Ca4HgPb2 (R-3m)

Ca4HgPb2 was modelled from Sr4HgPb2 (R-3m) by replacing Sr by Ca.

How was it computed?
r2SCAN: meta-GGA DFT (VASP), gave the structure
PBEsol: plane-wave DFT (VASP), relaxed for itself
SevenNet-l3i5: machine-learned potential, relaxed for itself

Computing times, on virtual CPUs of a shared AMD EPYC server
Method | k-points | One run
r2SCAN (VASP) | 5×5×5 | 3.6 min on 2 CPUs
PBEsol (VASP) | 5×5×5 | 2.7 min on 1 CPU
MS2 (VASP) | 5×5×5 | 7.9 min on 1 CPU
HSE06 (VASP) | 3×3×3 | 3 min on 12 CPUs
SevenNet-l3i5 | n/a | under 1 s on 1 CPU
One run is the wall time to compute the 7-atom cell from scratch, at fixed geometry with those k-points, plus any analysis of its bands, orbitals and charges, which differs between methods.

Spin-orbit coupling is left out of the properties listed below, though the crystal holds Hg and Pb.

What does the calculation predict?
Property | Method and value
Band gap (eV) | r2SCAN gives 0.04, PBEsol gives 0.00
Formation energy (eV/atom) | r2SCAN gives −0.702, PBEsol gives −0.605, SevenNet-l3i5 gives −0.560
Volume per atom (Å³) | r2SCAN gives 32.07, PBEsol gives 31.09, SevenNet-l3i5 gives 32.87
Bulk modulus (GPa) | r2SCAN gives 35, PBEsol gives 35, SevenNet-l3i5 gives 30
Shear modulus (GPa) | r2SCAN gives 25, PBEsol gives 23, SevenNet-l3i5 gives 12
Debye temperature from elasticity (K) | r2SCAN gives 214, PBEsol gives 209, SevenNet-l3i5 gives 151

What is known of its stability?
At 0 K, PBEsol finds no imaginary vibration at the zone centre.

Where are the atoms?
The crystal is trigonal (R-3m). Its primitive cell in JSON:
{"lattice_angstrom": [[-2.7074, 4.6893, 0.0], [2.7074, 4.6893, 0.0], [2.7074, -1.5631, -8.8402]], "species": ["Ca", "Ca", "Ca", "Ca", "Hg", "Pb", "Pb"], "fractional": [[0.7521, 0.124, 0.6281], [0.2479, 0.876, 0.3719], [0.2514, 0.3743, 0.8771], [0.7486, 0.6257, 0.1229], [0.0, 0.0, 0.0], [0.5051, 0.2474, 0.2577], [0.4949, 0.7526, 0.7423]]}